CoPtNi2Ag4 (I4mm)

This crystal was built from CoPtNi2Al4 (I4mm; itself made from NiAl by substitution) by replacing Al by Ag.

Method
We optimised the atoms and lattice with plane-wave PBEsol in our DFT code, keeping the symmetry. For comparison we relaxed it with the hybrid HSE06 (our DFT code) and the machine-learned potential PET-OMat-S.

Computing times, on virtual CPUs of a shared AMD EPYC server
Method | k-points | One run
PBEsol (our DFT code) | 9×9×9 | 2.1 min on 1 CPU
MS-B86bl (VASP) | 9×9×9 | not given
r2SCAN (our DFT code) | 9×9×9 | 2.8 min on 1 CPU
HSE06 (our DFT code) | 7×7×7 | 72 s on 16 CPUs
HISS (our DFT code) | 7×7×7 | 2.1 min on 16 CPUs
PET-OMat-S | n/a | under 1 s on 1 CPU
One run is the wall time to compute the 8-atom cell from scratch, at fixed geometry with those k-points, plus any analysis of its bands, orbitals and charges, which differs between methods.

The cell's proportions changed by 38% as it relaxed. HSE06 tends to make a metal's bands too wide and its moments too large, so a GGA is often nearer to measurement. Bulk CoPtNi2Ag4 was computed with parallel spins. At its relaxed geometry under PBEsol, one antiparallel start ends within 15 meV per magnetic atom, so the true order is left open.

Properties
Formation energy (eV/atom): PBEsol gives 0.282, PET-OMat-S gives 0.263
Spin moment per atom (μB): PBEsol gives 0.32, HSE06 gives 0.53
Volume per atom (Å³): PBEsol gives 14.14, PET-OMat-S gives 14.91
Bulk modulus (GPa): PBEsol gives 166, PET-OMat-S gives 128

It has no band gap in PBEsol, and the states at the Fermi level are mainly Ni d and Co d. It has none in HSE06 or HISS either.

Stability
At 0 K, PBEsol finds no imaginary vibration at the zone centre, though r2SCAN in our DFT code finds it unstable against strain. In PBEsol it is unstable against its elements.

Structure
The crystal is tetragonal (I4mm). Its primitive cell in POSCAR format:
CoPtNi2Ag4
1.0
0 -3.7947 0
-3.7947 0 0
1.8974 -1.8974 -7.8555
Ag Co Ni Pt
4 1 2 1
Direct
0.621 0.879 0.7579
0.121 0.379 0.7579
0.379 0.121 0.242
0.879 0.621 0.242
0.4996 0.5004 0.0008
0.0004 0.9996 0.9992
0.7499 0.2501 0.5003
0.2501 0.7499 0.4999